Relaxed structures: Au2CuSn3

The amount of Ag in Au2CuSn3 was varied, by putting it in place of one Cu atom in cells of 36 and 24 atoms. In each cell the atoms and the lattice relaxed.

Ag substituting for Cu in Au2CuSn3 (P63/mcm), 16.7% Ag, relaxed in PBEsol (Quantum ESPRESSO):
{"group": "R-3m", "cell": {"a": 12.792, "c": 16.213}, "sites": [["Ag", "3b", 0, 0, 0.5], ["Au", "18f", 0, 0.3336, 0], ["Au", "18g", 0, 0.3325, 0.5], ["Cu", "3a", 0, 0, 0], ["Cu", "6c", 0, 0, 0.1658], ["Cu", "6c", 0, 0, 0.3293], ["Sn", "18h", 0.1044, 0.2088, 0.9164], ["Sn", "18h", 0.1047, 0.2094, 0.2483], ["Sn", "18h", 0.107, 0.214, 0.5893]]}

Ag substituting for Cu in Au2CuSn3 (P63/mcm), 25% Ag, relaxed in PBEsol (Quantum ESPRESSO):
{"group": "P-31m", "cell": {"a": 7.393, "c": 10.855}, "sites": [["Ag", "1a", 0, 0, 0], ["Au", "2c", "1/3", "2/3", 0], ["Au", "2d", "1/3", "2/3", 0.5], ["Au", "4h", "1/3", "2/3", 0.2515], ["Cu", "1b", 0, 0, 0.5], ["Cu", "2e", 0, 0, 0.2537], ["Sn", "6k", 0, 0.3148, 0.3758], ["Sn", "6k", 0, 0.324, 0.8678]]}
